Computed properties of RbAgF2 (R-3m)

The starting structure is a calculated one, made by putting other elements into a structure from the Materials Project or the Crystallography Open Database and relaxing it with the learned potential PET-OMat.

r2SCAN: meta-GGA DFT (our DFT code), gave the structure
HSE06: hybrid DFT (our DFT code), at the r2SCAN geometry
PBEsol: plane-wave DFT (our DFT code), relaxed for itself
DD-r2SCANH+SOC: dielectric-dependent hybrid DFT (our DFT code), at the r2SCAN geometry

Computing times, on virtual CPUs of a shared AMD EPYC server
Method | k-points | One run
r2SCAN (our DFT code) | 8×8×8 | 33 s on 1 CPU
PBEsol (our DFT code) | 8×8×8 | 19 s on 1 CPU
r2SCAN+D4 (VASP) | 8×8×8 | not given
mTASK (VASP) | 8×8×8 | not given
HSE06 (our DFT code) | 5×5×5 | 33 s on 1 CPU
DD-r2SCANH+SOC (our DFT code) | 5×5×5 | 2.5 min on 4 CPUs
RPA@r2SCAN (VASP) | n/a | not given
HSE06+BSE (VASP) | 7×7×7 | not given
One run is the wall time to compute the 4-atom cell from scratch, at fixed geometry with those k-points, plus any analysis of its bands, orbitals and charges, which differs between methods. One run of DD-r2SCANH+SOC (our DFT code) leaves out the run for its permittivity. The time of a method with +BSE in its name includes its semilocal bands and screening, but not the run whose gap it borrows. The RPA's time for a cell covers about twenty starts of its program, on the primitive cell and several k-meshes, which count as one run.

DD-r2SCANH is a dielectric-dependent global hybrid on r2SCAN, whose share of exact exchange is 1/ε∞. By the cell's electronic permittivity in r2SCAN, 1/ε∞ is 43.3%.

The crystal is trigonal (R-3m). Its primitive cell in POSCAR format:
RbAgF2
1.0
2.0159 3.4917 0
-2.0159 3.4917 0
0 -2.3278 7.0222
F Rb Ag
2 1 1
Direct
0.4035 0.4035 0.2105
0.5965 0.5965 0.7895
0 0 0
0.5 0.5 0.5

Rb has 6 F at 2.76 Å.

Property | Method and value
Band gap (eV) | r2SCAN gives 3.03, HSE06 gives 4.21, PBEsol gives 2.74, DD-r2SCANH+SOC gives 6.78
Formation energy (eV/atom) | r2SCAN gives −1.954, PBEsol gives −1.753
Volume per atom (Å³) | r2SCAN gives 24.71, PBEsol gives 24.88
Mean static permittivity | r2SCAN gives 3.8, PBEsol gives 4.0
Bulk modulus (GPa) | PBEsol gives 18
Harmonic-mean electron mass (m_e) | r2SCAN gives 0.999, PBEsol gives 0.956

In r2SCAN the gap is indirect; the valence edge is mainly Ag d. mTASK in the program VASP disagrees on the harmonic-mean electron mass, giving 1.417 m_e. LDA in the program Quantum ESPRESSO disagrees on the volume per atom, giving 21.92 Å³. Excitons were added by the Bethe-Salpeter equation (HSE06+BSE, in VASP), on r2SCAN bands moved rigidly to the gap of HSE06. In tests, such excitons' binding energies lay 10 to 90% above those of published calculations. The ions are held still. In a polar crystal their screening weakens the real binding, at times severalfold if it is well under 1 eV. HSE06's gap is often 1 to 3 eV too narrow in a wide-gap crystal, and about 1 eV in a thin film, which puts the excitons too low by as much, and an index up to 15% too high. In HSE06+BSE, the lowest direct exciton's binding energy is 2.82 eV and the lowest bright exciton's energy is 3.42 eV. The binding energy counts from the smallest direct gap, and that exciton is dark or weak. The cohesive energies that follow leave out zero-point motion and spin-orbit coupling. Auxiliary-field quantum Monte Carlo (AFQMC, in our DFT code with VASP) gives a cohesive energy of 3.29 ± 0.05 eV/atom at the r2SCAN geometry, while PBEsol gives 3.41, r2SCAN gives 3.28, Hartree-Fock gives 2.11 and the RPA on Hartree-Fock's orbitals gives 3.04.

At 0 K, r2SCAN finds no imaginary vibration at the zone centre, though the machine-learned potential PET-MAD-S 1.6+D3(BJ) finds almost no stiffness against one strain. The RPA's numerical error is about 5 meV per atom in a crystal with a clear gap and 15 in one without, or at times three times that, so it doesn't resolve smaller differences. In RPA@r2SCAN (VASP), at the r2SCAN geometry, this crystal's formation energy from the elements is −1.902 eV/atom.